Relaxed structures: LaBiAl2O6

In LaBiAl2O6, every Al atom was replaced by Sc, Ti or Ga. Each began in the structure of LaBiAl2O6, and the atoms and the lattice relaxed within its symmetry.

LaBiSc2O6 (R32), held on the lattice of LaBiAl2O6, relaxed in PBE (Quantum ESPRESSO):
{"group": "R32", "cell": {"a": 5.419, "c": 13.155}, "sites": [["Bi", "3a", 0, 0, 0], ["La", "3b", 0, 0, 0.5], ["O", "9d", 0, 0.4101, 0], ["O", "9e", 0, 0.5834, 0.5], ["Sc", "6c", 0, 0, 0.2499]]}
